Relaxed structures: MgCuIn4

One point defect at a time was put into MgCuIn4: Cu vacancy; In vacancy; Cu-on-In antisite. The perfect cell has 24 atoms. Its lattice was held, and the atoms relaxed.

MgCuIn4 (I4/mcm), relaxed in r2SCAN:
{"group": "I4/mcm", "cell": {"a": 6.887, "c": 11.204}, "sites": [["Cu", "4a", 0, 0, 0.25], ["In", "16l", 0.1568, 0.3432, 0.1402], ["Mg", "4c", 0, 0, 0]]}

MgCuIn4 (I4/mcm), relaxed in PBEsol:
{"group": "I4/mcm", "cell": {"a": 6.811, "c": 11.226}, "sites": [["Cu", "4a", 0, 0, 0.25], ["In", "16l", 0.157, 0.343, 0.1401], ["Mg", "4c", 0, 0, 0]]}

MgCuIn4 (I4/mcm), relaxed in r2SCAN+SOC:
{"group": "I4/mcm", "cell": {"a": 6.873, "c": 11.226}, "sites": [["Cu", "4a", 0, 0, 0.25], ["In", "16l", 0.1568, 0.3432, 0.1403], ["Mg", "4c", 0, 0, 0]]}

A neutral Cu vacancy in MgCuIn4 (I4/mcm), 24-atom cell, relaxed in r2SCAN:
{"group": "P422", "cell": {"a": 6.887, "c": 11.204}, "sites": [["Cu", "1a", 0, 0, 0], ["Cu", "1c", 0.5, 0.5, 0], ["Cu", "1d", 0.5, 0.5, 0.5], ["In", "8p", 0.1574, 0.3445, 0.8904], ["In", "8p", 0.1574, 0.336, 0.6085], ["Mg", "2g", 0, 0, 0.2501], ["Mg", "2h", 0.5, 0.5, 0.2505]]}

A neutral Cu vacancy in MgCuIn4 (I4/mcm), 24-atom cell, relaxed in PBEsol:
{"group": "P422", "cell": {"a": 6.811, "c": 11.226}, "sites": [["Cu", "1a", 0, 0, 0], ["Cu", "1c", 0.5, 0.5, 0], ["Cu", "1d", 0.5, 0.5, 0.5], ["In", "8p", 0.1567, 0.3355, 0.6086], ["In", "8p", 0.1583, 0.344, 0.8901], ["Mg", "2g", 0, 0, 0.2496], ["Mg", "2h", 0.5, 0.5, 0.2514]]}

A neutral Cu vacancy in MgCuIn4 (I4/mcm), 24-atom cell, relaxed in r2SCAN+SOC:
{"group": "P422", "cell": {"a": 6.873, "c": 11.226}, "sites": [["Cu", "1a", 0, 0, 0], ["Cu", "1c", 0.5, 0.5, 0], ["Cu", "1d", 0.5, 0.5, 0.5], ["In", "8p", 0.1575, 0.3361, 0.6087], ["In", "8p", 0.1576, 0.3444, 0.8903], ["Mg", "2g", 0, 0, 0.2499], ["Mg", "2h", 0.5, 0.5, 0.2505]]}

A neutral In vacancy in MgCuIn4 (I4/mcm), 24-atom cell, relaxed in r2SCAN:
23
Lattice="0 6.8867 0 6.8867 0 0 0 0 -11.2043" pbc="T T T"
Mg 3.234 3.554 -11.115
Mg 0.11 6.677 -11.115
In 2.369 1.078 -9.61
In 5.647 2.204 -9.599
In 4.521 5.813 -9.61
Cu 6.822 0.105 -8.34
Cu 3.549 3.379 -8.34
In 2.142 5.586 -7.486
In 1.102 2.458 -7.26
In 5.901 4.546 -7.26
In 4.389 0.945 -7.055
Mg 0.053 0.067 -5.616
Mg 3.51 3.497 -5.616
In 1.124 2.393 -4.058
In 5.837 4.567 -4.058
In 2.438 5.881 -4.11
In 4.6 1.157 -3.954
Cu 0.022 0.067 -2.78
Cu 3.511 3.465 -2.78
In 1.071 4.515 -1.714
In 2.368 1.094 -1.563
In 4.537 5.812 -1.563
In 5.816 2.372 -1.419

A neutral In vacancy in MgCuIn4 (I4/mcm), 24-atom cell, relaxed in PBEsol:
23
Lattice="0 6.8112 0 6.8112 0 0 0 0 -11.2256" pbc="T T T"
Mg 3.12 3.578 -11.086
Mg 0.172 6.526 -11.086
In 2.36 1.094 -9.637
In 5.662 2.257 -9.63
In 4.499 5.766 -9.637
Cu 6.737 0.098 -8.362
Cu 3.503 3.332 -8.362
In 2.102 5.507 -7.566
In 1.079 2.401 -7.26
In 5.806 4.485 -7.26
In 4.352 0.946 -7.088
Mg 0.067 0.029 -5.643
Mg 3.434 3.473 -5.643
In 1.105 2.346 -4.072
In 5.751 4.51 -4.072
In 2.426 5.832 -4.121
In 4.582 1.176 -3.988
Cu 0.028 0.054 -2.778
Cu 3.459 3.433 -2.778
In 1.055 4.461 -1.736
In 2.336 1.107 -1.543
In 4.513 5.741 -1.543
In 5.707 2.301 -1.387

A neutral In vacancy in MgCuIn4 (I4/mcm), 24-atom cell, relaxed in r2SCAN+SOC:
23
Lattice="0 6.8731 0 6.8731 0 0 0 0 -11.2257" pbc="T T T"
Mg 3.217 3.553 -11.128
Mg 0.117 6.654 -11.128
In 2.366 1.076 -9.627
In 5.626 2.19 -9.628
In 4.513 5.803 -9.627
Cu 6.814 0.109 -8.356
Cu 3.545 3.378 -8.356
In 2.139 5.576 -7.498
In 1.102 2.454 -7.277
In 5.891 4.539 -7.277
In 4.387 0.951 -7.073
Mg 0.057 0.07 -5.632
Mg 3.507 3.493 -5.632
In 1.127 2.387 -4.066
In 5.824 4.564 -4.066
In 2.429 5.865 -4.117
In 4.589 1.152 -3.967
Cu 0.02 0.066 -2.787
Cu 3.503 3.456 -2.787
In 1.072 4.508 -1.715
In 2.357 1.096 -1.559
In 4.532 5.794 -1.559
In 5.794 2.357 -1.419
